Relaxed structures: La2CoSn

In La2CoSn, every Co atom was replaced by Mn, Fe or Ni. Each began in the structure of La2CoSn, and the atoms and the lattice relaxed within its symmetry.

La2CoSn (R3m), relaxed in LDA (VASP):
{"group": "R3m", "cell": {"a": 4.517, "c": 15.687}, "sites": [["Co", "3a", 0, 0, 0.4006], ["La", "3a", 0, 0, 0.1988], ["La", "3a", 0, 0, 0.9753], ["Sn", "3a", 0, 0, 0.7534]]}

La2CoSn (R3m), relaxed in vdW-DF (SIESTA):
{"group": "R3m", "cell": {"a": 4.679, "c": 17.493}, "sites": [["Co", "3a", 0, 0, 0.4018], ["La", "3a", 0, 0, 0.1868], ["La", "3a", 0, 0, 0.9835], ["Sn", "3a", 0, 0, 0.7561]]}

La2MnSn (R3m), spin-polarized, not the ground state, relaxed in PBEsol (our DFT code):
{"group": "R3m", "cell": {"a": 4.727, "c": 15.933}, "sites": [["La", "3a", 0, 0, 0.1914], ["La", "3a", 0, 0, 0.9726], ["Mn", "3a", 0, 0, 0.4125], ["Sn", "3a", 0, 0, 0.7516]]}

La2MnSn (R3m), spin-polarized, not the ground state, relaxed in HSE06 (our DFT code):
{"group": "R3m", "cell": {"a": 4.845, "c": 18.216}, "sites": [["La", "3a", 0, 0, 0.1848], ["La", "3a", 0, 0, 0.9789], ["Mn", "3a", 0, 0, 0.4027], ["Sn", "3a", 0, 0, 0.7616]]}

La2FeSn (R3m), spin-polarized, not the ground state, relaxed in PBEsol (our DFT code):
{"group": "R3m", "cell": {"a": 4.639, "c": 15.678}, "sites": [["Fe", "3a", 0, 0, 0.5883], ["La", "3a", 0, 0, 0.0239], ["La", "3a", 0, 0, 0.8093], ["Sn", "3a", 0, 0, 0.2505]]}

La2FeSn (R3m), spin-polarized, not the ground state, relaxed in HSE06 (our DFT code) (doubtful: it relaxed to a cell whose proportions differ from the given one's by over 8%):
{"group": "R3m", "cell": {"a": 4.721, "c": 18.437}, "sites": [["Fe", "3a", 0, 0, 0.592], ["La", "3a", 0, 0, 0.0198], ["La", "3a", 0, 0, 0.8187], ["Sn", "3a", 0, 0, 0.2414]]}

La2NiSn (R3m), relaxed in PBEsol (our DFT code):
{"group": "R3m", "cell": {"a": 4.509, "c": 16.295}, "sites": [["La", "3a", 0, 0, 0.0273], ["La", "3a", 0, 0, 0.801], ["Ni", "3a", 0, 0, 0.5983], ["Sn", "3a", 0, 0, 0.2453]]}

La2NiSn (R3m), relaxed in LDA (VASP):
{"group": "R3m", "cell": {"a": 4.463, "c": 16.122}, "sites": [["La", "3a", 0, 0, 0.0288], ["La", "3a", 0, 0, 0.7988], ["Ni", "3a", 0, 0, 0.5987], ["Sn", "3a", 0, 0, 0.2456]]}

La2NiSn (R3m), relaxed in OFR2 (VASP):
{"group": "R3m", "cell": {"a": 4.519, "c": 16.583}, "sites": [["La", "3a", 0, 0, 0.0244], ["La", "3a", 0, 0, 0.8023], ["Ni", "3a", 0, 0, 0.602], ["Sn", "3a", 0, 0, 0.2432]]}

La2NiSn (R3m), relaxed in HSE06 (our DFT code):
{"group": "R3m", "cell": {"a": 4.594, "c": 17.482}, "sites": [["La", "3a", 0, 0, 0.0186], ["La", "3a", 0, 0, 0.8143], ["Ni", "3a", 0, 0, 0.5965], ["Sn", "3a", 0, 0, 0.2426]]}

La2NiSn (R3m), relaxed in vdW-DF (SIESTA):
{"group": "R3m", "cell": {"a": 4.651, "c": 17.922}, "sites": [["La", "3a", 0, 0, 0.1902], ["La", "3a", 0, 0, 0.9828], ["Ni", "3a", 0, 0, 0.3954], ["Sn", "3a", 0, 0, 0.7597]]}
